Orthorhombic Ta3V2Pd from first principles

This crystal was built from V5Pd (Cmmm) by replacing 60% of the V by Ta in an ordered pattern.

We optimised the atoms and lattice with plane-wave r2SCAN in VASP, keeping the symmetry. We then ran the hybrid HSE06 (VASP) on the result. For comparison we relaxed it with PBEsol (VASP) and the machine-learned potential MACE-MPA-0.

Computing times, on virtual CPUs of a shared Intel Xeon server
Method | k-points | One run
r2SCAN (VASP) | 9×9×12 | not given
r2SCAN (GPAW) | 9×9×12 | 6.2 min on 8 CPUs
PBEsol (VASP) | 9×9×12 | not given
SCAN (VASP) | 9×9×12 | not given
HSE06 (VASP) | 8×8×10 | not given
MACE-MPA-0 | n/a | under 1 s on 1 CPU
One run is the wall time to compute the 6-atom cell from scratch, at fixed geometry with those k-points, plus any analysis of its bands, orbitals and charges, which differs between methods. HSE06 (VASP) takes its exact exchange from every second k-point along each axis.

HSE06 tends to make a metal's bands too wide and its moments too large, so a GGA is often nearer to measurement. The density of states is a broadened average over interpolated bands, and can be 20% or more from the value at the Fermi level itself.

The crystal is orthorhombic, Cmmm (No. 65), with a = 4.608 Å, b = 13.036 Å, c = 3.179 Å. Its sites are Ta 2a (0, 0, 0), 4i (0, 0.3257, 0); V 4j (0, 0.1641, 1/2); Pd 2c (0, 1/2, 1/2).

Property | r2SCAN | HSE06 | PBEsol | MACE-MPA-0
Formation energy (eV/atom) | −0.088 | n/a | −0.086 | −0.099
Volume per atom (Å³) | 15.91 | n/a | 15.55 | 16.04
Bulk modulus (GPa) | n/a | n/a | n/a | 188
Density of states within 0.4 eV of E_F (states/eV per atom) | 0.94 | 0.68 | 1.00 | n/a

It has no band gap in r2SCAN, and the states at the Fermi level are mainly V d and Ta d. It has none in HSE06 either.

At 0 K, MACE-MPA-0 finds no imaginary vibration in a supercell of 24 atoms.